Relaxed structures: Cu2As2O7

In Cu2As2O7, one O atom in 28 (site 1 of 4) was replaced by N or Cl. All runs used one cell of 44 atoms, in which the atoms and the lattice relaxed.

Cu2As2O7 (C2/c), spin-polarized, not the ground state, relaxed in r2SCAN:
{"group": "C2/c", "cell": {"a": 7.347, "b": 8.217, "c": 9.838, "beta": 111.92}, "sites": [["As", "8f", 0.2402, 0.2356, 0.7946], ["Cu", "8f", 0.2072, 0.4329, 0.4899], ["O", "4e", 0, 0.1673, 0.75], ["O", "8f", 0.1262, 0.421, 0.1101], ["O", "8f", 0.2026, 0.0927, 0.1118], ["O", "8f", 0.229, 0.2495, 0.3675]]}

N substituting for O (site 1 of 4) in Cu2As2O7 (C2/c), 1 in 28, spin-polarized, not the ground state, relaxed in r2SCAN:
{"group": "C2", "cell": {"a": 18.2, "b": 8.183, "c": 7.382, "beta": 90.18}, "sites": [["As", "4c", 0.021, 0.1397, 0.7097], ["As", "4c", 0.0226, 0.6403, 0.2148], ["As", "4c", 0.2274, 0.6083, 0.0323], ["As", "4c", 0.2292, 0.1105, 0.5361], ["Cu", "4c", 0.117, 0.3044, 0.073], ["Cu", "4c", 0.119, 0.81, 0.5896], ["Cu", "4c", 0.128, 0.44, 0.661], ["Cu", "4c", 0.13, 0.9431, 0.1644], ["N", "2b", 0, 0.2289, 0.5], ["O", "2a", 0, 0.7141, 0], ["O", "4c", 0.0581, 0.1229, 0.1646], ["O", "4c", 0.0582, 0.623, 0.6728], ["O", "4c", 0.0677, 0.9649, 0.7317], ["O", "4c", 0.0693, 0.4674, 0.2164], ["O", "4c", 0.071, 0.7942, 0.3057], ["O", "4c", 0.072, 0.2902, 0.8085], ["O", "4c", 0.1771, 0.9612, 0.4481], ["O", "4c", 0.1801, 0.4525, 0.9412], ["O", "4c", 0.1802, 0.7805, 0.0257], ["O", "4c", 0.1867, 0.2887, 0.5313], ["O", "4c", 0.1895, 0.6252, 0.5743], ["O", "4c", 0.1916, 0.1255, 0.0796], ["O", "4c", 0.2497, 0.5358, 0.248]]}

N substituting for O (site 1 of 4) in Cu2As2O7 (C2/c), 1 in 28, spin-polarized, not the ground state, relaxed in PBEsol (doubtful):
{"group": "C2", "cell": {"a": 18.075, "b": 8.101, "c": 7.593, "beta": 90.56}, "sites": [["As", "4c", 0.0205, 0.1144, 0.7977], ["As", "4c", 0.0217, 0.6147, 0.2873], ["As", "4c", 0.2293, 0.6427, 0.4545], ["As", "4c", 0.2308, 0.1434, 0.9515], ["Cu", "4c", 0.1121, 0.9414, 0.4335], ["Cu", "4c", 0.1166, 0.4381, 0.9178], ["Cu", "4c", 0.1291, 0.8122, 0.8401], ["Cu", "4c", 0.1298, 0.3048, 0.3402], ["N", "2a", 0, 0.0271, 0], ["O", "2b", 0, 0.5432, 0.5], ["O", "4c", 0.0575, 0.13, 0.3426], ["O", "4c", 0.0601, 0.6282, 0.8308], ["O", "4c", 0.0629, 0.2989, 0.7673], ["O", "4c", 0.0632, 0.7978, 0.274], ["O", "4c", 0.0756, 0.4624, 0.2055], ["O", "4c", 0.0765, 0.9681, 0.7003], ["O", "4c", 0.1649, 0.7648, 0.5475], ["O", "4c", 0.167, 0.2669, 0.044], ["O", "4c", 0.1856, 0.6277, 0.9383], ["O", "4c", 0.1892, 0.1241, 0.4286], ["O", "4c", 0.2026, 0.4463, 0.4306], ["O", "4c", 0.2032, 0.9477, 0.9333], ["O", "4c", 0.2496, 0.2402, 0.7475]]}

N substituting for O (site 1 of 4) in Cu2As2O7 (C2/c), 1 in 28, spin-polarized, not the ground state, relaxed in HSE06:
{"group": "C2", "cell": {"a": 18.3, "b": 8.235, "c": 7.511, "beta": 90.66}, "sites": [["As", "4c", 0.0209, 0.6078, 0.2887], ["As", "4c", 0.0229, 0.1085, 0.7857], ["As", "4c", 0.2287, 0.1424, 0.962], ["As", "4c", 0.229, 0.6415, 0.4622], ["Cu", "4c", 0.1193, 0.9426, 0.4163], ["Cu", "4c", 0.1196, 0.4433, 0.9142], ["Cu", "4c", 0.1306, 0.3079, 0.3326], ["Cu", "4c", 0.131, 0.8084, 0.8301], ["N", "2a", 0, 0.0203, 0], ["O", "2b", 0, 0.5356, 0.5], ["O", "4c", 0.0598, 0.1232, 0.3176], ["O", "4c", 0.0603, 0.6241, 0.8191], ["O", "4c", 0.0643, 0.7821, 0.2877], ["O", "4c", 0.0666, 0.2832, 0.7796], ["O", "4c", 0.0703, 0.4589, 0.1995], ["O", "4c", 0.0729, 0.9616, 0.6928], ["O", "4c", 0.1791, 0.2922, 0.049], ["O", "4c", 0.1799, 0.7916, 0.5491], ["O", "4c", 0.1843, 0.9687, 0.965], ["O", "4c", 0.1847, 0.4684, 0.4641], ["O", "4c", 0.1903, 0.1265, 0.4274], ["O", "4c", 0.1904, 0.6274, 0.9285], ["O", "4c", 0.2497, 0.2119, 0.7498]]}

Cl substituting for O (site 1 of 4) in Cu2As2O7 (C2/c), 1 in 28, spin-polarized, not the ground state, relaxed in r2SCAN:
{"group": "C2", "cell": {"a": 18.382, "b": 8.232, "c": 7.625, "beta": 90.8}, "sites": [["As", "4c", 0.0188, 0.6106, 0.2896], ["As", "4c", 0.0293, 0.1206, 0.737], ["As", "4c", 0.2268, 0.147, 0.9582], ["As", "4c", 0.2333, 0.635, 0.4524], ["Cl", "2a", 0, 0.9971, 0], ["Cu", "4c", 0.1197, 0.4496, 0.9223], ["Cu", "4c", 0.1219, 0.9342, 0.4083], ["Cu", "4c", 0.131, 0.3073, 0.3287], ["Cu", "4c", 0.137, 0.8079, 0.8174], ["O", "2b", 0, 0.535, 0.5], ["O", "4c", 0.0553, 0.1326, 0.3509], ["O", "4c", 0.0569, 0.7925, 0.2887], ["O", "4c", 0.0621, 0.6273, 0.8198], ["O", "4c", 0.0703, 0.464, 0.202], ["O", "4c", 0.0707, 0.2945, 0.7656], ["O", "4c", 0.0797, 0.964, 0.6742], ["O", "4c", 0.1717, 0.7608, 0.5376], ["O", "4c", 0.1748, 0.2897, 0.051], ["O", "4c", 0.1857, 0.9685, 0.9566], ["O", "4c", 0.1892, 0.1207, 0.423], ["O", "4c", 0.1918, 0.6317, 0.9346], ["O", "4c", 0.2035, 0.4483, 0.4222], ["O", "4c", 0.2431, 0.2272, 0.7477]]}

Cl substituting for O (site 1 of 4) in Cu2As2O7 (C2/c), 1 in 28, spin-polarized, not the ground state, relaxed in PBEsol:
{"group": "C2", "cell": {"a": 18.368, "b": 8.181, "c": 7.701, "beta": 91.19}, "sites": [["As", "4c", 0.0186, 0.6118, 0.2928], ["As", "4c", 0.0281, 0.1204, 0.7418], ["As", "4c", 0.2271, 0.1463, 0.9569], ["As", "4c", 0.2336, 0.6332, 0.4491], ["Cl", "2a", 0, 0.9881, 0], ["Cu", "4c", 0.1193, 0.4496, 0.9228], ["Cu", "4c", 0.1204, 0.9348, 0.4135], ["Cu", "4c", 0.1324, 0.3072, 0.3278], ["Cu", "4c", 0.1369, 0.8085, 0.8175], ["O", "2b", 0, 0.5287, 0.5], ["O", "4c", 0.0511, 0.8024, 0.2968], ["O", "4c", 0.0567, 0.1338, 0.3527], ["O", "4c", 0.0625, 0.6289, 0.8216], ["O", "4c", 0.0646, 0.3023, 0.775], ["O", "4c", 0.0749, 0.4721, 0.2054], ["O", "4c", 0.0844, 0.9712, 0.6763], ["O", "4c", 0.1674, 0.7514, 0.5318], ["O", "4c", 0.1721, 0.2857, 0.0502], ["O", "4c", 0.1892, 0.9611, 0.9567], ["O", "4c", 0.1896, 0.1186, 0.4198], ["O", "4c", 0.1909, 0.6309, 0.9329], ["O", "4c", 0.2095, 0.4398, 0.412], ["O", "4c", 0.2415, 0.2314, 0.7474]]}

Cl substituting for O (site 1 of 4) in Cu2As2O7 (C2/c), 1 in 28, spin-polarized, not the ground state, relaxed in HSE06:
{"group": "C2", "cell": {"a": 18.479, "b": 8.27, "c": 7.704, "beta": 91.22}, "sites": [["As", "4c", 0.0186, 0.6075, 0.2935], ["As", "4c", 0.0272, 0.1145, 0.7453], ["As", "4c", 0.2278, 0.146, 0.957], ["As", "4c", 0.2327, 0.6406, 0.4543], ["Cl", "2a", 0, 0.9839, 0], ["Cu", "4c", 0.1204, 0.4486, 0.9212], ["Cu", "4c", 0.1216, 0.9376, 0.4116], ["Cu", "4c", 0.1321, 0.31, 0.3273], ["Cu", "4c", 0.1371, 0.8063, 0.8163], ["O", "2b", 0, 0.5315, 0.5], ["O", "4c", 0.0567, 0.1286, 0.3405], ["O", "4c", 0.0574, 0.7866, 0.2992], ["O", "4c", 0.0625, 0.624, 0.8122], ["O", "4c", 0.0668, 0.2862, 0.7838], ["O", "4c", 0.0698, 0.4641, 0.2051], ["O", "4c", 0.0778, 0.9635, 0.6779], ["O", "4c", 0.1774, 0.2897, 0.0476], ["O", "4c", 0.1782, 0.7782, 0.5398], ["O", "4c", 0.1857, 0.971, 0.9523], ["O", "4c", 0.1887, 0.1261, 0.4288], ["O", "4c", 0.1914, 0.6311, 0.9366], ["O", "4c", 0.1947, 0.4619, 0.4417], ["O", "4c", 0.2454, 0.2202, 0.7488]]}
